Computed properties of MoGeO2 (P3m1)

This crystal was built from MoSnO2 (P3m1) by replacing Sn by Ge.

How was it computed?
VASP relaxed the cell in r2SCAN+rVV10, with PBE PAW potentials (O, Ge_d, Mo_sv), a 520 eV cutoff, Gaussian smearing of 0.1 eV. That geometry also served for the hybrid HSE06 (VASP). A copy was also relaxed with rev-vdW-DF2 (VASP).

Computing times, on virtual CPUs of a shared Intel Xeon server
Method | k-points | One run
r2SCAN+rVV10 (VASP) | 14×14×5 | not given
rev-vdW-DF2 (VASP) | 14×14×5 | not given
r2SCAN+rVV10 (VASP, second run) | 14×14×5 | not given
HSE06 (VASP) | 12×12×4 | not given
RPA@r2SCAN (VASP) | n/a | not given
PBEsol+DMFT (w2dynamics) | 24×24×8 | 11 min on 8 CPUs
One run is the wall time to compute the 4-atom cell from scratch, at fixed geometry with those k-points, plus any analysis of its bands, orbitals and charges, which differs between methods. HSE06 (VASP) takes its exact exchange from every second k-point along each axis. The RPA's time for a cell covers about twenty starts of its program, on the primitive cell and several k-meshes, which count as one run. DMFT's k-points and times are for primitive cells, which can have fewer atoms, and one run covers its bands and all the iterations of its loop.

A machine-learned potential finds that this structure, once disturbed, distorts and gains at least 38 meV per atom. Optical values are for the mean permittivity over polarisations, from direct transitions, broadened by 0.1 eV or more, and lack excitons, local fields and phonons. They have a k-mesh of their own (26×26×10), which can leave them a few per cent off. Free electrons have Gaussian fillings of 0.2 eV here, and an assumed damping of 0.1 eV. In tests on known metals, the reflectance of orange or red light was typically 5 points off, but up to 30 in coloured ones such as copper and gold. In tests on known crystals, the index and extinction at 193 nm were typically 0.1 off, and at times 0.6. HSE06 tends to make a metal's bands too wide and its moments too large, so a GGA is often nearer to measurement. The density of states is a broadened average over interpolated bands, and can be 20% or more from the value at the Fermi level itself.

Where are the atoms?
The crystal is trigonal (P3m1). Its primitive cell in POSCAR format:
MoGeO2
1.0
2.799 0 0
-1.3995 2.424 0
0 0 7.1045
O Mo Ge
2 1 1
Direct
0 0 0.2838
0.6667 0.3333 0.6622
0.3333 0.6667 0.4797
0 0 0.0067

What is known of its stability?
The RPA's numerical error is about 5 meV per atom in a crystal with a clear gap and 15 in one without, or at times three times that, so it doesn't resolve smaller differences. In RPA@r2SCAN (VASP), at the r2SCAN+rVV10 geometry, this crystal's formation energy from the elements is −1.162 eV/atom.

What does the calculation predict?
Formation energy (eV/atom): r2SCAN+rVV10 gives −1.317, rev-vdW-DF2 gives −1.360
Volume per atom (Å³): r2SCAN+rVV10 gives 12.05, rev-vdW-DF2 gives 12.22
Reflectance at 589 nm (%): r2SCAN+rVV10 gives 77.7, rev-vdW-DF2 gives 74.6
Refractive index at 589 nm: r2SCAN+rVV10 gives 1.17, rev-vdW-DF2 gives 1.30
Extinction coefficient at 193 nm: r2SCAN+rVV10 gives 1.31, rev-vdW-DF2 gives 1.45
Density of states at E_F (states/eV per atom): r2SCAN+rVV10 gives 0.35, HSE06 gives 0.26, rev-vdW-DF2 gives 0.37

It has no band gap in r2SCAN+rVV10, and the states at the Fermi level are mainly Mo d. It has none in HSE06 either. Dynamical mean-field theory (PBEsol+DMFT in w2dynamics; U = 3.7 eV and J = 0.53 eV on Mo d; a static U of 8 eV on O p) describes the paramagnet at 600 K. Such results depend on U and J, and some true Mott insulators stay metals. The paramagnet is a Fermi liquid. It has a mass enhancement of 1.1 and no large unscreened d moment.